Relaxed structures: Os2CdZn4Ga

Hydrostatic pressure was applied to Os2CdZn4Ga. The atoms and the lattice relaxed at each pressure.

Os2CdZn4Ga (R-3m), unstable to distortion according to a learned potential, relaxed in LDA (SIESTA):
{"group": "R-3m", "cell": {"a": 4.274, "c": 21.001}, "sites": [["Cd", "3b", 0, 0, 0.5], ["Ga", "3a", 0, 0, 0], ["Os", "6c", 0, 0, 0.2526], ["Zn", "6c", 0, 0, 0.1243], ["Zn", "6c", 0, 0, 0.3747]]}

Os2CdZn4Ga (R-3m), at 4 GPa, relaxed in PBE (VASP):
{"group": "R-3m", "cell": {"a": 4.353, "c": 21.424}, "sites": [["Cd", "3b", 0, 0, 0.5], ["Ga", "3a", 0, 0, 0], ["Os", "6c", 0, 0, 0.2529], ["Zn", "6c", 0, 0, 0.1238], ["Zn", "6c", 0, 0, 0.3744]]}

Os2CdZn4Ga (R-3m), at 4 GPa, relaxed in LDA (SIESTA):
{"group": "R-3m", "cell": {"a": 4.244, "c": 20.841}, "sites": [["Cd", "3b", 0, 0, 0.5], ["Ga", "3a", 0, 0, 0], ["Os", "6c", 0, 0, 0.2526], ["Zn", "6c", 0, 0, 0.1243], ["Zn", "6c", 0, 0, 0.3747]]}

Os2CdZn4Ga (R-3m), at 8 GPa, relaxed in PBE (VASP):
{"group": "R-3m", "cell": {"a": 4.319, "c": 21.248}, "sites": [["Cd", "3b", 0, 0, 0.5], ["Ga", "3a", 0, 0, 0], ["Os", "6c", 0, 0, 0.2528], ["Zn", "6c", 0, 0, 0.1238], ["Zn", "6c", 0, 0, 0.3744]]}

Os2CdZn4Ga (R-3m), at 8 GPa, relaxed in LDA (SIESTA):
{"group": "R-3m", "cell": {"a": 4.218, "c": 20.708}, "sites": [["Cd", "3b", 0, 0, 0.5], ["Ga", "3a", 0, 0, 0], ["Os", "6c", 0, 0, 0.2526], ["Zn", "6c", 0, 0, 0.1243], ["Zn", "6c", 0, 0, 0.3747]]}

Os2CdZn4Ga (R-3m), at 16 GPa, relaxed in PBE (VASP):
{"group": "R-3m", "cell": {"a": 4.262, "c": 20.953}, "sites": [["Cd", "3b", 0, 0, 0.5], ["Ga", "3a", 0, 0, 0], ["Os", "6c", 0, 0, 0.2526], ["Zn", "6c", 0, 0, 0.1239], ["Zn", "6c", 0, 0, 0.3744]]}

Os2CdZn4Ga (R-3m), at 16 GPa, relaxed in LDA (SIESTA):
{"group": "R-3m", "cell": {"a": 4.17, "c": 20.478}, "sites": [["Cd", "3b", 0, 0, 0.5], ["Ga", "3a", 0, 0, 0], ["Os", "6c", 0, 0, 0.2523], ["Zn", "6c", 0, 0, 0.1242], ["Zn", "6c", 0, 0, 0.3745]]}
